Relaxed structures: Rb2PtCl6

In Rb2PtCl6, every Cl atom was replaced by F, Br or I. Each began in the structure of Rb2PtCl6, and the atoms and the lattice relaxed within its symmetry.

Rb2PtCl6 (Fm-3m), relaxed in PBEsol (Quantum ESPRESSO):
{"group": "Fm-3m", "cell": {"a": 9.883}, "sites": [["Cl", "24e", 0, 0, 0.2348], ["Pt", "4a", 0, 0, 0], ["Rb", "8c", 0.25, 0.25, 0.25]]}

Rb2PtCl6 (Fm-3m), relaxed in rev-vdW-DF2 (VASP):
{"group": "Fm-3m", "cell": {"a": 9.848}, "sites": [["Cl", "24e", 0, 0, 0.238], ["Pt", "4a", 0, 0, 0], ["Rb", "8c", 0.25, 0.25, 0.25]]}

Rb2PtCl6 (Fm-3m), relaxed in TPSS (VASP):
{"group": "Fm-3m", "cell": {"a": 10.315}, "sites": [["Cl", "24e", 0, 0, 0.2274], ["Pt", "4a", 0, 0, 0], ["Rb", "8c", 0.25, 0.25, 0.25]]}

Rb2PtF6 (Fm-3m), relaxed in PBEsol (Quantum ESPRESSO):
{"group": "Fm-3m", "cell": {"a": 8.59}, "sites": [["F", "24e", 0, 0, 0.2267], ["Pt", "4a", 0, 0, 0], ["Rb", "8c", 0.25, 0.25, 0.25]]}

Rb2PtBr6 (Fm-3m), relaxed in PBEsol (Quantum ESPRESSO):
{"group": "Fm-3m", "cell": {"a": 10.367}, "sites": [["Br", "24e", 0, 0, 0.2386], ["Pt", "4a", 0, 0, 0], ["Rb", "8c", 0.25, 0.25, 0.25]]}

Rb2PtI6 (Fm-3m), relaxed in PBEsol (Quantum ESPRESSO):
{"group": "Fm-3m", "cell": {"a": 11.129}, "sites": [["I", "24e", 0, 0, 0.24], ["Pt", "4a", 0, 0, 0], ["Rb", "8c", 0.25, 0.25, 0.25]]}

Rb2PtI6 (Fm-3m), relaxed in rev-vdW-DF2 (VASP):
{"group": "Fm-3m", "cell": {"a": 11.186}, "sites": [["I", "24e", 0, 0, 0.2413], ["Pt", "4a", 0, 0, 0], ["Rb", "8c", 0.25, 0.25, 0.25]]}

Rb2PtI6 (Fm-3m), relaxed in TPSS (VASP):
{"group": "Fm-3m", "cell": {"a": 11.574}, "sites": [["I", "24e", 0, 0, 0.2333], ["Pt", "4a", 0, 0, 0], ["Rb", "8c", 0.25, 0.25, 0.25]]}

Rb2PtBr6 (Fm-3m), held on the lattice of Rb2PtCl6, relaxed in PBEsol (Quantum ESPRESSO):
{"group": "Fm-3m", "cell": {"a": 9.882}, "sites": [["Br", "24e", 0, 0, 0.2483], ["Pt", "4a", 0, 0, 0], ["Rb", "8c", 0.25, 0.25, 0.25]]}
